Crystal record: Co5Al5Ga (Imm2)

Co5Al5Ga was derived from Co5Ga6 (Immm) by replacing 83.3% of the Ga by Al in an ordered pattern.

VASP relaxed the cell in r2SCAN, with PBE PAW potentials (Al, Co, Ga_d), a 450 eV cutoff, Gaussian smearing of 0.1 eV. A copy was also relaxed with PBEsol (VASP) and the machine-learned potential MACE-MPA-0.

Computing times, on virtual CPUs of a shared Intel Xeon server
Method | k-points | One run
r2SCAN (VASP) | 8×8×8 | not given
r2SCAN (GPAW) | 8×8×8 | 9.4 min on 8 CPUs
PBEsol (VASP) | 8×8×8 | not given
OFR2 (VASP) | 8×8×8 | not given
MACE-MPA-0 | n/a | under 1 s on 1 CPU
One run is the wall time to compute the 11-atom cell from scratch, at fixed geometry with those k-points, plus any analysis of its bands, orbitals and charges, which differs between methods.

The properties listed below are for a state with no moment on Co. The density of states is a broadened average over interpolated bands, and can be 20% or more from the value at the Fermi level itself.

data_Co5Al5Ga
_symmetry_space_group_name_H-M 'Imm2'
_symmetry_Int_Tables_number 44
_cell_length_a 3.998
_cell_length_b 11.976
_cell_length_c 5.563
_cell_angle_alpha 90
_cell_angle_beta 90
_cell_angle_gamma 90
loop_
_atom_site_label
_atom_site_fract_x
_atom_site_fract_y
_atom_site_fract_z
Co1 0 0 0.0002
Co2 0 0.3271 0.0007
Co3 0 0.3383 0.5002
Al1 0.5 0 0.2648
Ga1 0 0.5 0.2325
Al2 0 0.1647 0.7439
Al3 0 0.1635 0.2565

Formation energy (eV/atom): r2SCAN gives −0.461, PBEsol gives −0.535, MACE-MPA-0 gives −0.513
Volume per atom (Å³): r2SCAN gives 12.11, PBEsol gives 12.10, MACE-MPA-0 gives 12.44
Bulk modulus (GPa): MACE-MPA-0 gives 164
Density of states within 0.4 eV of E_F (states/eV per atom): r2SCAN gives 0.40, PBEsol gives 0.47

It has no band gap in r2SCAN, and the states at the Fermi level are mainly Co d.

At 0 K, MACE-MPA-0 finds no imaginary vibration in a supercell of 22 atoms. Its r2SCAN energy of mixing from Co5Ga6 and Co5Al6 in the Immm structure is −9 meV/atom.